Computed properties of Cs5H4F (R-3m)

This crystal was modelled from K5H4F (R-3m) by replacing K by Cs.

Structure relaxed by r2SCAN in our DFT code. Also run on that structure: the hybrid HSE06 (our DFT code). Relaxed separately: PBEsol (our DFT code) and the machine-learned potential SevenNet-l3i5.

Computing times, on virtual CPUs of a shared AMD EPYC server
Method | k-points | One run
r2SCAN (our DFT code) | 6×6×6 | 58 s on 1 CPU
PBEsol (our DFT code) | 6×6×6 | 31 s on 1 CPU
OFR2 (VASP) | 6×6×6 | not given
r2SCAN+D3(BJ) (our DFT code) | 6×6×6 | 35 s on 1 CPU
Hartree-Fock (our DFT code) | 4×4×4 | 2.7 min on 2 CPUs
HSE06 (our DFT code) | 4×4×4 | 51 s on 2 CPUs
SevenNet-l3i5 | n/a | under 1 s on 1 CPU
One run is the wall time to compute the 10-atom cell from scratch, at fixed geometry with those k-points, plus any analysis of its bands, orbitals and charges, which differs between methods. Semilocal runs correct the energies, forces and stresses of HSE06 (our DFT code) for a coarse k-mesh, and a single run's time leaves them out.

The HSE06 k-mesh is coarse, which can put its gap about 0.05 eV off.

The crystal is trigonal, R-3m (No. 166, hexagonal axes), with a = 4.439 Å, c = 54.666 Å. Its sites are H 6c (0, 0, 0.1024), 6c (0, 0, 0.2992); F 3b (0, 0, 1/2); Cs 3a (0, 0, 0), 6c (0, 0, 0.1968), 6c (0, 0, 0.4016).

At 0 K, r2SCAN finds no imaginary vibration at the zone centre, though SevenNet-l3i5 finds a vibration that is very soft or unstable.

Property | r2SCAN | HSE06 | PBEsol | SevenNet-l3i5
Band gap (eV) | 2.91 | 3.49 | 2.31 | n/a
Formation energy (eV/atom) | −0.781 | n/a | −0.693 | −0.656
Volume per atom (Å³) | 31.10 | n/a | 29.54 | 33.04
Mean static permittivity | 8.6 | n/a | 9.8 | n/a
Bulk modulus (GPa) | n/a | n/a | 12 | 8
Harmonic-mean hole mass (m_e) | 1.22 | 1.17 | 1.01 | n/a
Long-wavelength refractive index | 1.66 | n/a | 1.76 | n/a
Shear modulus (GPa) | n/a | n/a | 8 | 2
Debye temperature from elasticity (K) | n/a | n/a | 154 | 74
Highest TO phonon at Γ (cm⁻¹) | 721 | n/a | 714 | 551

In r2SCAN the valence edge is mainly H s; the conduction edge is mainly Cs s and Cs d. Hartree-Fock typically makes a semiconductor's gap 5.9 eV too wide. Hartree-Fock in our DFT code disagrees on the band gap, giving 9.64 eV.